Relaxed structures: ScCuSe2

The amount of Br in ScCuSe2 was varied, by putting it in place of one Se atom (next to 2 Cu and 3 Sc) in cells of 32, 16 and 8 atoms. In each cell the atoms and the lattice relaxed.

ScCuSe2 (P2/m), relaxed in LDA (CP2K):
{"group": "P2/m", "cell": {"a": 6.192, "b": 3.832, "c": 6.585, "beta": 90.88}, "sites": [["Cu", "2m", 0.3696, 0, 0.3389], ["Sc", "1a", 0, 0, 0], ["Sc", "1f", 0, 0.5, 0.5], ["Se", "2m", 0.2427, 0, 0.678], ["Se", "2n", 0.2503, 0.5, 0.1597]]}

Br substituting for Se (next to 2 Cu and 3 Sc) in ScCuSe2 (P2/m), 6.25% Br, relaxed in PBEsol (our DFT code):
32
Lattice="-6.1675 0 -6.6251 6.3501 0 -6.6198 -6.2588 -7.7062 -0.0026" pbc="T T T"
Se -4.573 -5.852 -12.071
Se -1.412 -3.861 -11.09
Cu -3.836 -3.886 -10.971
Se -1.412 0 -10.994
Sc -6.204 -5.709 -9.902
Sc 0.055 -1.998 -9.9
Cu -2.2 -3.841 -8.844
Br 1.655 0 -8.769
Cu 4.282 0 -8.805
Se -4.621 -3.846 -8.713
Cu -2.248 0 -8.722
Se -7.71 -5.762 -7.616
Se -1.52 -5.754 -7.609
Se -1.451 -1.944 -7.613
Sc 0.127 -3.889 -6.567
Sc -6.132 -3.817 -6.57
Sc 6.261 0 -6.551
Sc 0.076 0 -6.478
Cu -3.22 0 -6.23
Se -4.611 -5.783 -5.511
Se 1.648 -1.924 -5.509
Se -4.665 -1.854 -5.449
Se -1.504 -3.845 -4.468
Se -1.537 0 -4.449
Cu -3.928 -3.82 -4.348
Cu 2.342 0 -4.294
Sc -6.239 -5.766 -3.273
Sc 0.02 -1.941 -3.271
Cu -2.291 -3.866 -2.222
Se -4.712 -3.86 -2.09
Se 1.504 0 -2.059
Se -1.611 -1.952 -0.987

Br substituting for Se (next to 2 Cu and 3 Sc) in ScCuSe2 (P2/m), 6.25% Br, relaxed in LDA (CP2K):
32
Lattice="-6.1321 0 -6.576 6.2942 0 -6.5527 -6.2131 -7.6398 -0.0117" pbc="T T T"
Se -4.554 -5.801 -11.98
Se -1.411 -3.828 -10.993
Cu -3.815 -3.854 -10.886
Se -1.408 0 -10.9
Sc -6.167 -5.657 -9.828
Sc 0.047 -1.983 -9.817
Cu -2.205 -3.807 -8.76
Br 1.628 0 -8.693
Cu 4.206 0 -8.711
Se -4.606 -3.808 -8.643
Cu -2.255 0 -8.646
Se -7.658 -5.716 -7.557
Se -1.518 -5.704 -7.533
Se -1.444 -1.924 -7.546
Sc 0.114 -3.851 -6.51
Sc -6.1 -3.789 -6.521
Sc 6.208 0 -6.486
Sc 0.068 0 -6.416
Cu -3.194 0 -6.189
Se -4.587 -5.731 -5.478
Se 1.626 -1.908 -5.467
Se -4.635 -1.838 -5.416
Se -1.492 -3.812 -4.428
Se -1.534 0 -4.406
Cu -3.896 -3.786 -4.321
Cu 2.328 0 -4.264
Sc -6.203 -5.72 -3.251
Sc 0.01 -1.92 -3.239
Cu -2.286 -3.833 -2.195
Se -4.687 -3.832 -2.079
Se 1.481 0 -2.046
Se -1.599 -1.936 -0.969

Br substituting for Se (next to 2 Cu and 3 Sc) in ScCuSe2 (P2/m), 12.5% Br, relaxed in PBEsol (our DFT code):
16
Lattice="-6.2662 -3.837 -0.0745 6.2662 -3.837 0.0745 -0.016 3.837 6.6345" pbc="T T T"
Sc -0.075 0 0.131
Sc 0.046 -3.837 0.185
Cu -3.279 -3.837 0.394
Se 1.523 -5.816 1.223
Se 1.523 -1.858 1.223
Se -1.641 -3.837 2.218
Cu 2.226 -3.837 2.342
Se -1.62 0 2.266
Sc -0.12 -1.956 3.388
Sc 6.147 -1.881 3.463
Cu -2.423 0 4.512
Br 1.523 0 4.519
Se 1.432 -3.837 4.604
Cu 4.177 0 4.586
Se -1.643 -1.887 5.731
Se -1.643 1.887 5.731

Br substituting for Se (next to 2 Cu and 3 Sc) in ScCuSe2 (P2/m), 12.5% Br, relaxed in LDA (CP2K):
16
Lattice="-6.2158 -3.8019 -0.0875 6.2158 -3.8019 0.0875 -0.0015 3.8019 6.5839" pbc="T T T"
Sc -0.072 0 0.126
Sc 0.044 -3.802 0.189
Cu -3.231 -3.802 0.389
Se 1.514 -5.763 1.209
Se 1.514 -1.841 1.209
Se -1.621 -3.802 2.208
Se -1.595 0 2.245
Cu 2.222 -3.802 2.317
Sc -0.111 -1.939 3.361
Sc 6.105 -1.862 3.449
Cu -2.403 0 4.478
Br 1.519 0 4.485
Se 1.421 -3.802 4.562
Cu 4.116 0 4.571
Se -1.61 -1.868 5.688
Se -1.61 1.868 5.688

Br substituting for Se (next to 2 Cu and 3 Sc) in ScCuSe2 (P2/m), 25% Br, relaxed in PBEsol (our DFT code):
8
Lattice="0 -3.8323 0 -6.9321 0 1.0086 1.1775 0 -6.5202" pbc="T T T"
Sc 1.048 0 -6.332
Se -0.903 0 -4.551
Cu -3.225 0 -4.35
Se -4.546 -1.916 -3.896
Sc 0.388 -1.916 -3.095
Cu -1.569 0 -2.33
Se -1.608 -1.916 -1.044
Br -5.081 0 -0.716

Br substituting for Se (next to 2 Cu and 3 Sc) in ScCuSe2 (P2/m), 25% Br, relaxed in LDA (CP2K):
8
Lattice="0 -3.8024 0 -6.8598 0 1.0296 1.1947 0 -6.4537" pbc="T T T"
Sc 1.061 0 -6.264
Se -0.859 0 -4.507
Cu -3.173 0 -4.318
Se -4.475 -1.901 -3.81
Sc 0.402 -1.901 -3.052
Cu -1.568 0 -2.312
Se -1.588 -1.901 -1.027
Br -5.004 0 -0.663
